Mg4Cu3AgAl4 (P2/m)

This crystal was built from MgCuAl (Imma) by replacing 25% of the Cu by Ag in an ordered pattern.

Method
Structure relaxed by r2SCAN in a DFT program. Relaxed separately: PBEsol and the machine-learned potential SevenNet-0.

Computing times, on virtual CPUs of a shared AMD EPYC server
Method | k-points | One run
r2SCAN | 6×6×4 | 2.2 min on 1 CPU
PBEsol | 6×6×4 | 76 s on 1 CPU
r2SCAN+rVV10 | 6×6×4 | 96 s on 1 CPU
SevenNet-0 | n/a | under 1 s on 1 CPU
One run is the wall time to compute the 12-atom cell from scratch, at fixed geometry with those k-points, plus any analysis of its bands, orbitals and charges, which differs between methods.

The density of states is a broadened average over interpolated bands, and can be 20% or more from the value at the Fermi level itself.

Structure
The crystal is monoclinic (P2/m). Its primitive cell in fractional coordinates:
a, b, c = 5.226, 5.24, 7.095 Å; α, β, γ = 90°, 91.03°, 90°
Mg 0.9988 0.75 0.6227
Mg 0.5006 0.25 0.1173
Mg 0.5012 0.75 0.8773
Mg 0.9994 0.25 0.3827
Al 0.0103 0.0019 0.9929
Al 0.4897 0.4981 0.5071
Al 0.0103 0.4981 0.9929
Al 0.4897 0.0019 0.5071
Ag 0.75 0.75 0.25
Cu 0.25 0.25 0.75
Cu 0.25 0.75 0.25
Cu 0.75 0.25 0.75

Properties
Property | r2SCAN | PBEsol | SevenNet-0
Formation energy (eV/atom) | −0.185 | −0.179 | −0.196
Volume per atom (Å³) | 16.19 | 16.10 | 16.60
Bulk modulus (GPa) | n/a | 87 | 76
Density of states within 0.4 eV of E_F (states/eV per atom) | 0.24 | 0.27 | n/a
Shear modulus (GPa) | n/a | 52 | 24
Debye temperature from elasticity (K) | n/a | 454 | 317

It has no band gap in r2SCAN.

Stability
At 0 K, r2SCAN finds no imaginary vibration at the zone centre. Its r2SCAN energy of mixing from MgCuAl and MgAgAl in the Imma structure is +6 meV/atom.